Relaxed structures from a DFT study of interstitial W in InP (F-43m)

They can include metastable forms and reference structures, such as a clean host or a free molecule. Learned potentials proposed many of the starting structures, and made any amorphous part.

A periodic cell (In64P64W, charge +1, atomic moments summing to 2.3 μB), relaxed in r2SCAN+rVV10:
129
Lattice="-11.7714 0 11.7714 0 11.7714 11.7714 -11.7714 11.7714 0" pbc="T T T"
In -8.828 8.829 0.124
In -2.912 0.011 2.922
In -5.87 2.961 2.924
In -2.948 5.873 2.938
In -11.777 14.701 2.938
In -8.816 5.874 2.958
In -11.778 8.836 2.961
In -5.876 8.813 2.964
In -8.836 11.777 2.968
P -4.41 4.406 4.424
P -7.356 7.349 4.429
P -10.301 10.297 4.43
P -13.241 13.242 4.428
In -0.038 5.839 5.828
In -8.822 2.955 5.878
In -11.762 5.892 5.886
In -5.882 5.878 5.893
In -14.701 8.833 5.884
In -8.828 8.825 5.897
In -2.953 8.817 5.881
In -11.772 11.771 5.897
In -5.889 11.761 5.891
In -14.74 14.684 5.904
In -8.835 14.7 5.884
P -16.233 13.192 7.344
P -7.356 4.407 7.361
P -4.41 7.35 7.362
P -10.299 7.355 7.365
P -13.246 10.299 7.365
P -7.356 10.294 7.365
P -10.302 13.243 7.366
P -13.256 16.166 7.356
In -11.771 2.96 8.83
In -14.697 5.883 8.832
In -8.826 5.885 8.83
In -11.771 8.828 8.831
In -5.882 8.826 8.83
In -14.726 11.768 8.827
In -8.828 11.768 8.83
In -2.954 11.777 8.826
In -17.657 14.705 8.824
In -11.787 14.7 8.834
In -5.881 14.702 8.83
In -14.723 17.642 8.83
In -8.785 0.168 8.858
In -0.193 8.805 8.877
In -17.508 8.856 8.866
In -8.847 17.473 8.879
P -10.294 4.415 10.306
P -13.24 7.359 10.308
P -7.352 7.353 10.297
P -10.302 10.3 10.297
P -4.408 10.297 10.299
P -13.264 13.238 10.3
P -7.357 13.241 10.3
P -16.187 16.167 10.296
P -16.134 10.319 10.384
P -19.103 13.306 10.389
P -10.331 16.116 10.378
P -13.314 19.094 10.382
In -14.706 2.943 11.764
In -8.837 2.985 11.822
In -11.77 5.884 11.767
In -5.883 5.878 11.758
In -14.68 8.816 11.817
In -8.824 8.831 11.757
In -2.977 8.838 11.812
In -17.647 11.784 11.811
In -11.782 11.768 11.757
In -5.874 11.778 11.757
In -14.719 14.713 11.782
In -8.818 14.677 11.807
In -11.783 17.645 11.803
P -13.238 4.409 13.239
P -16.196 7.347 13.239
P -10.297 7.36 13.228
P -7.349 10.306 13.218
P -22.07 13.223 13.237
P -10.33 13.24 13.24
P -4.403 13.244 13.235
P -7.352 16.2 13.224
P -16.189 19.104 13.247
P -13.213 22.07 13.221
P -19.108 10.316 13.289
P -13.236 10.315 13.261
P -16.178 13.255 13.276
P -19.11 16.2 13.265
P -13.257 16.175 13.267
P -10.318 19.105 13.282
In -8.829 5.898 14.694
In -11.767 8.826 14.693
In -5.87 8.832 14.665
In -14.71 11.778 14.736
In -8.827 11.788 14.659
In -17.653 14.725 14.741
In -11.782 14.709 14.731
In -14.722 17.65 14.736
P -10.301 10.335 16.128
P -7.375 13.258 16.146
P -19.102 19.138 16.134
P -16.161 22.051 16.147
P -13.246 7.364 16.167
P -16.185 10.296 16.191
P -19.124 13.239 16.195
P -13.238 13.239 16.214
P -22.053 16.176 16.166
P -16.196 16.199 16.219
P -10.302 16.183 16.185
P -13.242 19.125 16.191
In -8.787 8.883 17.499
In -5.894 11.76 17.549
In -11.748 11.758 17.663
In -14.717 14.719 17.669
In -17.68 17.691 17.67
P -13.263 10.311 19.112
P -16.191 13.239 19.127
P -10.304 13.263 19.119
P -19.118 16.165 19.116
P -13.235 16.192 19.126
P -16.165 19.123 19.126
P -19.02 22.181 19.316
P -22.276 18.935 19.368
W -20.675 20.516 20.16
P -19.219 19.208 22.007
P -21.974 21.98 21.984
P -13.229 13.233 22.056
P -16.187 16.19 22.06
In -11.741 11.76 23.501
In -17.665 17.675 23.509

A periodic cell (In64P64W, charge +4, atomic moments summing to 1.6 μB), relaxed in r2SCAN+rVV10:
129
Lattice="-11.7714 0 11.7714 0 11.7714 11.7714 -11.7714 11.7714 0" pbc="T T T"
In -2.943 2.946 0.012
In -0.115 0.123 0.121
In -5.786 5.777 0.102
In -8.819 8.84 0.233
In -2.941 0.016 2.944
In -5.873 2.945 2.944
In -0.012 2.952 2.949
In -2.95 5.876 2.937
In -8.823 5.889 2.987
In -11.771 8.841 2.993
In -5.881 8.83 2.986
In -8.833 11.787 2.995
P -4.419 4.42 4.419
P -7.359 7.366 4.428
P -10.294 10.305 4.434
P -13.238 13.243 4.42
In -5.763 0.122 5.77
In -0.11 5.795 5.776
In -8.823 2.995 5.881
In -2.937 2.952 5.875
In -11.762 5.897 5.895
In -5.888 5.894 5.89
In -14.664 8.841 5.884
In -8.826 8.833 5.906
In -2.989 8.831 5.879
In -11.764 11.777 5.893
In -5.893 11.769 5.893
In -8.831 14.682 5.884
P -7.358 4.433 7.361
P -10.298 7.361 7.359
P -4.427 7.365 7.36
P -13.224 10.304 7.363
P -7.355 10.305 7.359
P -10.293 13.239 7.364
P -16.178 13.255 7.393
P -13.243 16.192 7.39
In -8.831 0.238 8.826
In -11.776 2.995 8.834
In -5.881 2.993 8.826
In -14.671 5.889 8.833
In -8.827 5.907 8.83
In -2.986 5.887 8.824
In -17.424 8.836 8.84
In -11.753 8.832 8.831
In -5.901 8.832 8.829
In -0.231 8.836 8.832
In -14.662 11.787 8.824
In -8.827 11.76 8.83
In -2.987 11.779 8.833
In -11.772 14.682 8.826
In -5.878 14.673 8.834
In -8.84 17.436 8.814
P -10.296 4.434 10.298
P -13.231 7.365 10.298
P -7.356 7.362 10.301
P -10.299 10.305 10.301
P -4.427 10.301 10.298
P -16.137 10.352 10.337
P -7.359 13.234 10.298
P -19.093 13.293 10.337
P -13.239 13.255 10.317
P -16.183 16.191 10.315
P -10.33 16.15 10.34
P -13.286 19.097 10.338
In -8.832 2.994 11.777
In -11.768 5.894 11.768
In -5.892 5.898 11.765
In -14.673 8.83 11.776
In -8.828 8.833 11.754
In -2.986 8.838 11.777
In -17.639 11.799 11.79
In -11.765 11.769 11.764
In -5.888 11.771 11.768
In -14.71 14.725 11.778
In -8.823 14.673 11.778
In -11.782 17.652 11.789
P -13.239 4.421 13.238
P -16.188 7.394 13.24
P -10.298 7.366 13.229
P -13.247 10.321 13.244
P -7.359 10.3 13.229
P -10.315 13.247 13.245
P -4.417 13.241 13.24
P -16.178 13.262 13.25
P -19.114 16.192 13.245
P -13.244 16.192 13.249
P -16.183 19.118 13.244
P -13.244 22.04 13.249
P -19.09 10.352 13.293
P -22.036 13.256 13.252
P -7.391 16.184 13.251
P -10.332 19.105 13.288
In -8.834 5.888 14.67
In -11.779 8.831 14.668
In -5.88 8.838 14.669
In -14.715 11.785 14.714
In -8.824 11.779 14.669
In -17.651 14.725 14.717
In -11.775 14.722 14.713
In -14.711 17.661 14.717
P -10.338 10.341 16.141
P -19.091 19.098 16.141
P -13.255 7.397 16.173
P -16.185 10.322 16.182
P -7.392 13.249 16.185
P -19.112 13.255 16.189
P -13.248 13.258 16.179
P -22.039 16.192 16.186
P -16.179 16.191 16.183
P -10.313 16.191 16.184
P -13.239 19.12 16.188
P -16.179 22.041 16.183
In -8.828 8.835 17.425
In -11.788 11.796 17.639
In -17.639 17.653 17.644
In -14.715 14.722 17.653
P -13.286 10.342 19.09
P -16.183 13.248 19.113
P -10.339 13.296 19.09
P -19.087 16.149 19.096
P -13.245 16.191 19.115
P -16.141 19.105 19.094
P -22.001 19.203 19.199
P -19.216 21.995 19.212
W -20.6 20.593 20.601
P -13.245 13.25 22.037
P -16.18 16.185 22.038
P -19.196 19.218 22.003
P -21.989 21.995 21.987

A periodic cell (In64P64W, charge +2, atomic moments summing to 2.9 μB), relaxed in r2SCAN+rVV10:
129
Lattice="-11.7714 0 11.7714 0 11.7714 11.7714 -11.7714 11.7714 0" pbc="T T T"
In -0.053 0.096 0.049
In -8.837 8.834 0.153
In -2.943 5.871 2.941
In -0.007 2.95 2.958
In -8.824 5.863 2.965
In -11.776 8.824 2.954
In -5.875 8.807 2.967
In -8.832 11.76 2.962
P -4.415 4.406 4.414
P -7.36 7.345 4.419
P -10.3 10.285 4.416
P -13.24 13.231 4.415
In -5.833 0.098 5.829
In -8.828 2.966 5.879
In -2.925 2.951 5.877
In -11.773 5.89 5.883
In -5.886 5.879 5.886
In -14.702 8.823 5.881
In -8.828 8.818 5.891
In -2.966 8.808 5.873
In -11.771 11.756 5.885
In -5.888 11.751 5.888
In -8.833 14.666 5.869
In -11.771 17.649 5.881
P -7.359 4.414 7.358
P -10.301 7.348 7.354
P -4.419 7.345 7.359
P -13.239 10.284 7.355
P -7.356 10.286 7.356
P -10.299 13.219 7.357
P -16.168 13.256 7.379
P -13.226 16.186 7.372
In -8.825 0.142 8.829
In -11.777 2.966 8.828
In -5.879 2.967 8.826
In -14.691 5.862 8.832
In -8.828 5.889 8.827
In -2.965 5.863 8.823
In -17.506 8.835 8.816
In -11.765 8.818 8.827
In -5.891 8.818 8.827
In -0.151 8.827 8.832
In -8.828 11.749 8.827
In -14.694 11.759 8.824
In -2.962 11.759 8.83
In -11.787 14.666 8.823
In -5.87 14.665 8.831
In -8.83 17.437 8.824
P -10.296 4.413 10.296
P -13.237 7.345 10.295
P -7.355 7.349 10.3
P -16.157 10.305 10.327
P -10.3 10.286 10.299
P -4.416 10.284 10.299
P -13.251 13.222 10.31
P -7.357 13.219 10.298
P -19.108 13.262 10.319
P -10.336 16.117 10.334
P -16.185 16.177 10.315
P -13.27 19.087 10.318
In -8.829 2.966 11.777
In -11.77 5.878 11.769
In -5.884 5.89 11.771
In -14.69 8.807 11.781
In -8.828 8.818 11.764
In -2.954 8.823 11.774
In -17.654 11.763 11.774
In -11.768 11.751 11.767
In -5.885 11.755 11.769
In -14.715 14.7 11.776
In -8.825 14.666 11.784
In -2.96 14.722 11.777
In -11.778 17.634 11.777
In -5.883 17.647 11.771
P -13.241 4.406 13.24
P -10.296 7.345 13.236
P -16.191 7.356 13.236
P -13.244 10.294 13.243
P -7.356 10.284 13.238
P -16.186 13.227 13.24
P -10.312 13.222 13.249
P -4.417 13.23 13.239
P -19.111 16.176 13.241
P -13.246 16.172 13.245
P -7.375 16.186 13.225
P -16.179 19.12 13.247
P -13.231 22.06 13.23
P -19.099 10.307 13.272
P -22.048 13.256 13.259
P -10.319 19.087 13.27
In -8.833 5.861 14.69
In -11.782 8.808 14.688
In -5.881 8.823 14.7
In -14.714 11.762 14.713
In -8.826 11.758 14.692
In -2.942 11.769 14.713
In -17.651 14.7 14.712
In -11.777 14.7 14.714
In -5.878 14.723 14.695
In -14.714 17.643 14.713
P -13.238 7.355 16.188
P -16.184 10.295 16.183
P -10.327 10.304 16.156
P -19.116 13.223 16.176
P -13.241 13.227 16.186
P -7.382 13.258 16.165
P -22.055 16.184 16.199
P -16.182 16.171 16.181
P -10.316 16.176 16.185
P -19.108 19.086 16.156
P -13.249 19.12 16.178
P -16.196 22.06 16.195
In -8.819 8.828 17.506
In -17.651 17.634 17.65
In -11.773 11.762 17.653
In -14.713 14.7 17.65
P -13.272 10.306 19.098
P -16.177 13.222 19.115
P -10.317 13.259 19.109
P -19.092 16.116 19.09
P -13.242 16.176 19.11
P -16.158 19.086 19.109
P -19.098 22.019 19.093
P -21.985 19.143 19.214
W -20.593 20.767 20.609
P -13.261 13.257 22.046
P -19.218 19.139 21.983
P -16.201 16.184 22.052
P -22.107 22.013 22.102

A periodic cell (In64P64W, atomic moments summing to 1.5 μB), relaxed in r2SCAN+rVV10:
129
Lattice="-11.7714 0 11.7714 0 11.7714 11.7714 -11.7714 11.7714 0" pbc="T T T"
In -2.936 0.039 2.942
In -5.874 2.974 2.925
In -8.822 5.875 2.988
In -11.812 8.834 3.004
P -4.398 4.43 4.408
P -7.345 7.365 4.422
P -10.296 10.303 4.416
P -13.22 13.265 4.412
In -14.684 8.848 5.847
In -5.881 0.025 5.889
In -8.808 2.972 5.855
In -2.916 2.968 5.88
In -11.772 5.878 5.9
In -5.872 5.895 5.883
In -0.012 5.926 5.918
In -8.827 8.829 5.889
In -2.927 8.836 5.914
In -11.759 11.783 5.884
In -5.887 11.763 5.885
P -13.227 10.304 7.347
P -16.154 13.261 7.347
P -7.337 4.418 7.352
P -10.292 7.351 7.359
P -4.413 7.362 7.364
P -7.354 10.294 7.364
P -10.289 13.245 7.361
P -13.231 16.202 7.386
In -17.514 8.844 8.728
In -8.762 0.185 8.794
In -11.759 2.938 8.829
In -14.702 5.884 8.822
In -8.816 5.879 8.826
In -2.97 5.88 8.838
In -11.761 8.831 8.824
In -5.884 8.827 8.841
In -2.913 11.738 8.833
In -14.695 11.78 8.818
In -8.819 11.771 8.833
In -11.774 14.694 8.838
In -17.601 14.75 8.819
In -8.777 17.409 8.783
In -11.843 20.57 9.073
P -10.286 4.407 10.298
P -7.352 7.348 10.307
P -13.229 7.355 10.293
P -16.152 10.303 10.289
P -10.288 10.296 10.302
P -4.416 10.303 10.312
P -13.235 13.227 10.309
P -7.35 13.246 10.305
P -19.043 13.303 10.31
P -10.311 16.147 10.327
P -16.168 16.185 10.329
P -13.351 19.082 10.398
In -14.728 2.99 11.758
In -17.7 5.945 11.766
In -11.755 5.886 11.766
In -14.695 8.828 11.767
In -8.816 8.827 11.777
In -3.006 8.829 11.827
In -17.685 11.712 11.758
In -11.763 11.757 11.777
In -5.882 11.782 11.777
In -0.061 11.787 11.787
In -20.594 14.7 11.768
In -14.722 14.675 11.786
In -8.826 14.693 11.794
In -17.666 17.642 11.785
In -11.776 17.649 11.784
In -9.057 20.542 11.856
P -13.23 4.425 13.24
P -16.184 7.374 13.234
P -10.283 7.351 13.246
P -19.169 10.212 13.192
P -7.342 10.3 13.247
P -22.078 13.24 13.236
P -16.199 13.184 13.235
P -4.408 13.269 13.231
P -13.233 16.133 13.248
P -7.373 16.212 13.235
P -13.231 10.29 13.25
P -10.296 13.225 13.255
P -19.131 16.164 13.254
P -16.192 19.09 13.27
P -13.259 22.062 13.261
P -10.386 19.069 13.366
In -14.704 5.901 14.703
In -17.655 8.839 14.713
In -11.753 8.824 14.715
In -20.598 11.727 14.662
In -14.706 11.756 14.726
In -8.811 11.775 14.718
In -23.515 14.739 14.717
In -17.651 14.677 14.702
In -11.77 14.678 14.739
In -14.699 17.612 14.711
In -20.586 17.651 14.72
In -17.611 20.616 14.7
P -19.133 13.195 16.149
P -19.045 19.106 16.132
P -13.242 7.375 16.188
P -16.177 10.29 16.201
P -10.275 10.294 16.18
P -13.217 13.185 16.218
P -7.339 13.265 16.167
P -16.167 16.133 16.175
P -22.066 16.214 16.218
P -10.313 16.182 16.189
P -13.255 19.097 16.194
P -16.171 22.102 16.181
In -8.72 8.834 17.549
In -20.593 14.674 17.615
In -17.618 17.635 17.631
In -11.741 11.713 17.706
In -14.691 14.681 17.659
P -21.835 19.063 19.039
P -16.151 13.197 19.127
P -10.293 13.292 19.076
P -19.042 16.079 19.064
P -13.241 16.17 19.134
P -16.114 19.107 19.052
P -13.188 10.231 19.197
P -19.134 22.072 19.152
In -17.6 14.667 20.606
W -20.938 20.321 20.893
P -19.061 19.138 21.849
P -13.266 13.271 22.067
P -16.217 16.23 22.066
P -21.948 22.338 22.073

A periodic cell (In64P64W, charge -1, atomic moments summing to 0.8 μB), relaxed in r2SCAN+rVV10:
129
Lattice="-11.7714 0 11.7714 0 11.7714 11.7714 -11.7714 11.7714 0" pbc="T T T"
In -0.006 0.012 0.015
In -2.949 -0.001 2.949
In -8.792 5.892 2.952
In -11.778 8.827 2.951
In -8.873 11.807 2.981
In -3.709 6.622 3.684
P -4.392 4.244 4.39
P -10.332 10.311 4.43
P -13.211 13.225 4.391
P -7.471 7.285 4.635
W -5.367 8.257 5.258
In -5.893 0.011 5.892
In -5.948 5.537 5.878
In -11.782 5.885 5.903
In -14.723 8.837 5.904
In -11.786 11.782 5.898
In -14.673 14.648 5.879
In -8.855 14.73 5.897
In -8.925 8.85 5.952
P -13.25 16.19 7.334
P -10.356 7.357 7.412
P -4.532 7.417 7.351
P -13.254 10.309 7.378
P -7.385 10.325 7.371
P -16.193 13.245 7.372
P -10.324 13.259 7.375
P -7.445 4.347 7.481
In -14.719 5.88 8.839
In -2.973 5.909 8.764
In -17.664 8.833 8.836
In -14.729 11.782 8.841
In -11.796 14.737 8.841
In -8.846 17.669 8.838
In -11.78 2.937 8.854
In -8.89 5.904 8.892
In -11.798 8.836 8.867
In -5.936 8.86 8.882
In -8.856 11.794 8.851
In -2.976 11.816 8.89
In -17.661 14.685 8.878
In -5.904 14.738 8.871
In -11.76 20.596 8.868
P -10.343 4.412 10.348
P -13.211 7.315 10.298
P -7.386 7.364 10.331
P -16.19 10.306 10.303
P -10.321 10.32 10.322
P -4.434 10.309 10.328
P -19.147 13.227 10.323
P -13.262 13.26 10.315
P -7.383 13.256 10.326
P -16.191 16.213 10.289
P -10.318 16.199 10.316
P -13.275 19.122 10.29
In -14.668 8.816 11.703
In -8.854 2.934 11.785
In -5.9 5.889 11.78
In -8.851 8.838 11.787
In -2.953 8.831 11.779
In -17.657 11.779 11.773
In -11.793 11.792 11.794
In -5.902 11.779 11.786
In -14.735 14.737 11.781
In -8.847 14.735 11.798
In -11.795 17.671 11.783
In -8.84 20.596 11.773
In -14.629 3.037 11.881
In -11.878 5.788 11.883
P -16.146 7.328 13.074
P -10.291 7.322 13.206
P -13.242 10.276 13.237
P -19.192 10.361 13.23
P -4.389 13.221 13.208
P -19.135 16.18 13.244
P -7.333 16.186 13.245
P -13.247 22.063 13.247
P -7.38 10.312 13.26
P -16.19 13.242 13.254
P -22.106 13.266 13.269
P -10.321 13.261 13.267
P -13.261 16.197 13.262
P -16.202 19.135 13.254
P -10.3 19.125 13.257
P -13.447 4.606 13.455
In -17.625 8.842 14.444
In -11.874 3.035 14.634
In -8.839 5.884 14.719
In -11.711 8.815 14.667
In -5.904 8.838 14.726
In -14.736 11.717 14.713
In -8.85 11.783 14.736
In -5.879 14.644 14.671
In -17.667 14.717 14.719
In -11.796 14.726 14.745
In -14.733 17.668 14.733
P -13.102 7.333 16.146
P -10.317 10.308 16.194
P -13.277 13.228 16.186
P -7.374 13.248 16.195
P -19.157 13.277 16.198
P -22.072 16.154 16.162
P -16.2 16.187 16.2
P -10.301 16.201 16.192
P -19.142 19.129 16.196
P -13.251 19.133 16.202
P -16.195 22.073 16.197
P -16.163 10.406 16.378
In -14.422 8.893 17.61
In -23.497 17.626 17.644
In -8.844 8.834 17.662
In -11.79 11.781 17.667
In -17.692 11.875 17.72
In -14.725 14.713 17.67
In -8.857 14.708 17.669
In -17.674 17.659 17.674
P -10.317 13.237 19.139
P -19.147 16.191 19.148
P -13.246 16.174 19.136
P -22.082 19.132 19.14
P -16.193 19.128 19.14
P -19.135 22.074 19.13
P -13.214 10.36 19.236
P -16.196 13.293 19.186
In -8.837 11.768 20.603
P -13.256 13.272 22.118
P -16.157 16.152 22.077
P -19.14 19.13 22.073
P -22.07 22.078 22.093
In -17.649 17.621 23.486

A periodic cell (In64P64W, charge +1, atomic moments summing to 2.3 μB), relaxed in r2SCAN+rVV10:
129
Lattice="-11.7714 0 11.7714 0 11.7714 11.7714 -11.7714 11.7714 0" pbc="T T T"
In -8.828 8.826 0.122
In -2.931 0.01 2.927
In -0.01 2.921 2.924
In -5.876 2.956 2.924
In -2.963 5.874 2.922
In -8.821 5.874 2.962
In -11.783 8.835 2.963
In -5.877 8.821 2.967
In -8.837 11.779 2.966
P -4.412 4.409 4.414
P -7.355 7.352 4.426
P -10.301 10.297 4.428
P -13.244 13.24 4.416
In -8.818 2.953 5.878
In -11.767 5.888 5.889
In -5.88 5.877 5.891
In -14.703 8.838 5.876
In -8.826 8.824 5.896
In -2.957 8.818 5.881
In -11.776 11.77 5.891
In -5.89 11.767 5.893
In -14.721 14.702 5.889
In -8.841 14.699 5.881
P -16.206 13.219 7.346
P -7.351 4.407 7.362
P -4.41 7.349 7.362
P -10.3 7.353 7.364
P -13.247 10.3 7.363
P -7.356 10.298 7.364
P -10.306 13.242 7.362
P -13.24 16.187 7.35
In -11.775 2.959 8.834
In -14.697 5.883 8.834
In -8.825 5.881 8.829
In -11.773 8.826 8.83
In -5.882 8.825 8.829
In -14.716 11.775 8.827
In -8.829 11.771 8.829
In -2.954 11.781 8.833
In -17.651 14.707 8.828
In -11.783 14.706 8.828
In -5.874 14.699 8.83
In -14.719 17.642 8.83
In -8.804 0.17 8.878
In -0.184 8.804 8.87
In -17.475 8.863 8.874
In -8.856 17.466 8.873
P -10.295 4.414 10.305
P -13.241 7.36 10.307
P -7.354 7.353 10.294
P -10.303 10.301 10.295
P -4.412 10.298 10.299
P -13.254 13.245 10.299
P -7.359 13.245 10.298
P -16.184 16.173 10.302
P -16.117 10.329 10.391
P -19.101 13.3 10.387
P -10.332 16.114 10.386
P -13.308 19.098 10.382
In -8.838 2.977 11.817
In -11.773 5.88 11.765
In -5.889 5.878 11.761
In -14.672 8.819 11.821
In -8.827 8.828 11.755
In -2.982 8.836 11.812
In -17.642 11.782 11.816
In -11.777 11.768 11.76
In -5.88 11.776 11.757
In -14.716 14.709 11.782
In -8.822 14.67 11.816
In -11.784 17.642 11.808
P -13.244 4.412 13.236
P -16.208 7.362 13.23
P -10.298 7.355 13.223
P -7.354 10.302 13.219
P -22.067 13.222 13.231
P -4.412 13.246 13.23
P -7.36 16.203 13.227
P -16.195 19.104 13.248
P -13.23 22.069 13.232
P -19.111 10.317 13.283
P -13.227 10.316 13.262
P -10.322 13.229 13.253
P -16.173 13.251 13.277
P -19.112 16.194 13.26
P -13.255 16.172 13.27
P -10.319 19.11 13.279
In -8.837 5.881 14.685
In -11.77 8.817 14.684
In -5.877 8.833 14.672
In -14.701 11.773 14.741
In -8.823 11.777 14.676
In -17.652 14.722 14.738
In -11.777 14.702 14.734
In -14.724 17.65 14.732
P -10.307 10.313 16.131
P -19.111 19.119 16.129
P -13.262 7.37 16.153
P -16.186 10.303 16.195
P -19.127 13.244 16.193
P -13.229 13.231 16.22
P -7.37 13.254 16.156
P -22.062 16.167 16.155
P -16.195 16.195 16.218
P -10.303 16.182 16.191
P -13.245 19.124 16.19
P -16.176 22.059 16.156
In -8.809 8.847 17.502
In -11.806 5.85 17.576
In -5.886 11.768 17.59
In -11.742 11.746 17.672
In -14.711 14.714 17.667
In -17.678 17.681 17.669
P -13.268 10.31 19.117
P -16.185 13.239 19.126
P -10.305 13.267 19.123
P -19.118 16.159 19.116
P -13.239 16.191 19.13
P -16.162 19.124 19.12
P -22.247 18.943 19.335
P -18.989 22.209 19.35
W -20.649 20.553 20.156
P -19.21 19.21 21.99
P -21.993 21.981 22
P -13.231 13.237 22.063
P -16.189 16.194 22.06
In -14.71 14.715 23.536
In -17.677 17.679 23.505
In -23.519 23.515 23.51

A periodic cell (In64P64W, charge +3, atomic moments summing to 2.2 μB), relaxed in r2SCAN+rVV10:
129
Lattice="-11.7714 0 11.7714 0 11.7714 11.7714 -11.7714 11.7714 0" pbc="T T T"
In -2.96 2.959 0.013
In -5.866 5.877 0.017
In -0.098 0.107 0.061
In -8.855 8.851 0.214
In -2.943 0.009 2.942
In -0.009 2.948 2.948
In -5.872 2.958 2.927
In -2.953 5.873 2.932
In -8.819 5.866 2.981
In -11.777 8.831 2.973
In -5.87 8.82 2.983
In -8.832 11.774 2.976
P -4.417 4.418 4.419
P -7.358 7.356 4.424
P -10.297 10.293 4.421
P -13.237 13.236 4.418
In -5.816 0.109 5.793
In -0.076 5.853 5.803
In -8.825 2.981 5.882
In -2.932 2.952 5.874
In -11.769 5.895 5.889
In -5.888 5.889 5.89
In -14.684 8.832 5.879
In -8.828 8.825 5.895
In -2.98 8.828 5.883
In -11.768 11.763 5.888
In -5.899 11.769 5.893
In -8.835 14.683 5.884
P -7.359 4.424 7.361
P -10.301 7.357 7.356
P -4.422 7.357 7.362
P -13.235 10.294 7.358
P -7.359 10.296 7.356
P -10.297 13.228 7.358
P -16.178 13.251 7.38
P -13.231 16.197 7.376
In -8.836 0.176 8.82
In -11.776 2.981 8.83
In -5.882 2.975 8.825
In -14.679 5.866 8.837
In -8.83 5.9 8.827
In -2.972 5.877 8.825
In -17.441 8.847 8.798
In -11.762 8.825 8.828
In -5.898 8.827 8.827
In -0.187 8.838 8.84
In -14.681 11.774 8.823
In -8.828 11.755 8.829
In -2.981 11.773 8.832
In -11.772 14.684 8.82
In -5.871 14.675 8.842
In -8.842 17.447 8.817
P -10.296 4.424 10.296
P -13.235 7.356 10.297
P -7.358 7.357 10.298
P -16.142 10.327 10.336
P -10.3 10.296 10.297
P -4.423 10.293 10.297
P -13.242 13.246 10.304
P -7.358 13.227 10.3
P -19.103 13.267 10.323
P -10.326 16.138 10.342
P -16.185 16.184 10.311
P -13.275 19.096 10.333
In -8.832 2.973 11.772
In -11.768 5.888 11.766
In -5.891 5.894 11.764
In -14.677 8.82 11.784
In -8.83 8.827 11.757
In -2.975 8.832 11.778
In -17.645 11.781 11.783
In -11.764 11.769 11.757
In -5.888 11.763 11.769
In -14.713 14.712 11.772
In -8.815 14.676 11.787
In -11.78 17.639 11.786
P -13.237 4.418 13.239
P -16.192 7.377 13.236
P -10.296 7.357 13.232
P -13.239 10.317 13.239
P -7.36 10.293 13.234
P -22.048 13.245 13.243
P -16.181 13.247 13.246
P -10.312 13.239 13.243
P -4.419 13.236 13.239
P -19.117 16.183 13.239
P -13.249 16.176 13.248
P -7.372 16.198 13.231
P -16.185 19.116 13.244
P -13.238 22.052 13.237
P -19.089 10.327 13.288
P -10.329 19.084 13.291
In -8.832 5.877 14.679
In -11.775 8.828 14.673
In -5.881 8.831 14.683
In -14.715 11.773 14.713
In -8.826 11.773 14.677
In -17.656 14.711 14.711
In -11.774 14.711 14.714
In -14.715 17.65 14.713
P -13.261 7.394 16.165
P -16.186 10.318 16.192
P -10.328 10.326 16.155
P -19.123 13.246 16.185
P -13.249 13.246 16.18
P -7.39 13.263 16.165
P -22.049 16.194 16.192
P -16.182 16.176 16.178
P -10.316 16.182 16.189
P -19.101 19.096 16.154
P -13.247 19.118 16.181
P -16.191 22.052 16.189
In -8.81 8.85 17.473
In -11.784 11.783 17.645
In -17.645 17.638 17.646
In -14.716 14.711 17.653
P -13.273 10.327 19.102
P -16.186 13.239 19.116
P -10.329 13.275 19.099
P -19.088 16.139 19.103
P -13.241 16.182 19.111
P -16.138 19.082 19.094
P -22.008 19.146 19.197
P -19.131 22.014 19.177
W -20.645 20.651 20.556
P -13.267 13.267 22.036
P -19.216 19.222 21.979
P -16.197 16.195 22.055
P -22.019 22.011 22.068

A periodic cell (In27P27W, charge +4, atomic moments summing to 1.5 μB), relaxed in r2SCAN+rVV10:
55
Lattice="-8.8286 0 8.8286 0 8.8286 8.8286 -8.8286 8.8286 0" pbc="T T T"
In -2.97 2.984 0.031
In -11.75 8.8 2.98
P -4.466 4.315 4.222
P -10.213 10.254 4.338
P -7.298 7.253 4.352
In -7.458 4.43 4.507
In -8.787 8.777 5.844
In -11.682 11.671 5.845
In -5.647 6.035 6.037
P -7.279 4.302 7.253
P -10.22 7.284 7.287
P -13.158 10.215 7.279
P -7.276 10.255 7.268
P -10.216 13.21 7.274
P -4.235 7.419 7.453
In -8.785 5.822 8.743
In -14.586 5.883 8.723
In -11.676 8.767 8.741
In -8.789 11.668 8.734
In -17.529 8.782 8.779
In -5.923 8.799 8.804
In -14.603 11.643 8.771
In -11.722 14.546 8.774
P -10.401 16.256 10.11
P -7.282 7.237 10.239
P -13.15 7.316 10.216
P -10.212 10.218 10.223
P -13.183 13.141 10.248
P -10.211 4.345 10.254
P -16.114 10.235 10.256
P -4.477 10.275 10.365
P -7.164 13.14 10.366
In -8.991 14.868 11.526
In -11.658 5.882 11.649
In -8.756 8.74 11.661
In -14.616 8.758 11.676
In -11.708 11.642 11.666
In -17.566 11.725 11.714
W -5.79 11.731 11.684
In -14.643 14.621 11.707
P -7.19 10.33 13.083
P -10.221 7.312 13.193
P -13.195 10.235 13.176
P -10.192 13.132 13.173
P -16.12 13.187 13.178
P -13.174 16.066 13.178
In -11.724 8.781 14.594
In -14.653 11.729 14.623
In -17.57 14.666 14.626
In -11.679 14.652 14.679
In -14.599 17.564 14.654
In -8.963 11.408 14.852
P -13.191 13.175 16.103
P -16.135 16.135 16.114
P -10.423 10.132 16.314
